Relaxed structures: CuGa4Al

The amount of In in CuGa4Al was varied, by putting it in place of one Ga atom in cells of 24 and 12 atoms. In each cell the atoms and the lattice relaxed.

CuGa4Al (I4/mcm), relaxed in PBEsol (GPAW):
{"group": "I4/mcm", "cell": {"a": 6.232, "c": 10.185}, "sites": [["Al", "4c", 0, 0, 0], ["Cu", "4a", 0, 0, 0.25], ["Ga", "16l", 0.1504, 0.3496, 0.3615]]}

In substituting for Ga in CuGa4Al (I4/mcm), 6.25% In, relaxed in r2SCAN (VASP):
24
Lattice="-6.3104 0.0239 0.0129 0.0239 -6.3104 0.0129 -0.0206 -0.0206 10.0922" pbc="T T T"
In -5.41 -2.243 1.34
Ga -4.09 -5.372 1.427
Ga -1.06 -4.227 1.45
Ga -2.229 -0.946 1.414
Cu -0.016 -6.303 2.568
Cu -3.136 -3.183 2.568
Ga -2.212 -5.379 3.729
Ga -5.375 -4.107 3.697
Ga -0.963 -2.231 3.685
Ga -4.089 -0.922 3.69
Al -3.172 -3.151 5.065
Al -6.318 -0.005 5.065
Ga -0.948 -2.214 6.449
Ga -4.071 -0.904 6.433
Ga -2.173 -5.34 6.475
Ga -5.357 -4.092 6.462
Cu -6.282 -6.279 7.58
Cu -3.135 -3.138 7.568
Ga -5.331 -2.164 8.595
Ga -4.081 -5.362 8.714
Ga -0.908 -4.075 8.686
Ga -2.219 -0.938 8.701
Al -0.022 -6.251 10.079
Al -3.084 -3.189 10.079

In substituting for Ga in CuGa4Al (I4/mcm), 6.25% In, relaxed in PBEsol (GPAW):
24
Lattice="-6.3065 0.0192 0.028 0.0192 -6.3065 0.028 -0.0448 -0.0448 10.128" pbc="T T T"
In -5.429 -2.267 1.348
Ga -2.229 -0.954 1.431
Ga -4.098 -5.373 1.459
Ga -1.075 -4.237 1.483
Cu -3.161 -3.194 2.59
Cu -0.05 -0.018 2.562
Ga -5.391 -4.126 3.721
Ga -0.982 -2.247 3.693
Ga -4.117 -0.954 3.684
Ga -2.235 -5.398 3.771
Al -3.194 -3.162 5.099
Al -6.325 -0.031 5.099
Ga -2.175 -5.338 6.534
Ga -5.371 -4.107 6.509
Ga -0.963 -2.228 6.481
Ga -4.073 -0.91 6.456
Cu -6.293 -6.294 7.64
Cu -3.15 -3.149 7.612
Ga -5.325 -2.162 8.648
Ga -0.91 -4.072 8.746
Ga -2.229 -0.956 8.738
Ga -4.1 -5.373 8.766
Al -0.041 -6.278 10.133
Al -3.115 -3.204 10.133

In substituting for Ga in CuGa4Al (I4/mcm), 12.5% In, relaxed in r2SCAN (VASP) (doubtful: two programs disagree under PBEsol):
12
Lattice="6.3405 -0.0263 -0.0082 -0.0263 6.3405 -0.0082 -3.1896 3.1772 5.1005" pbc="T T T"
Ga 2.201 0.938 1.419
Ga 5.297 2.113 1.429
In 0.922 4.105 1.362
Ga 4.095 5.358 1.411
Cu 3.192 3.14 2.559
Cu -0.043 6.375 2.559
Ga -2.232 7.318 3.62
Ga -0.984 4.116 3.712
Ga 2.243 5.426 3.689
Ga 0.907 8.54 3.704
Al 3.103 3.227 5.071
Al 0.043 6.286 5.071

In substituting for Ga in CuGa4Al (I4/mcm), 12.5% In, relaxed in PBEsol (GPAW) (doubtful: two programs disagree under PBEsol):
12
Lattice="6.3271 -0.023 -0.0189 -0.023 6.3271 -0.0189 -3.1899 3.1603 5.1168" pbc="T T T"
Ga 2.192 0.939 1.421
Ga 5.29 2.115 1.419
In 0.919 4.094 1.358
Ga 4.091 5.344 1.403
Cu 3.178 3.132 2.555
Cu -0.043 6.353 2.555
Ga -2.223 7.302 3.634
Ga -0.987 4.103 3.714
Ga 2.227 5.402 3.678
Ga 0.905 8.515 3.695
Al 3.093 3.205 5.079
Al 0.03 6.268 5.079
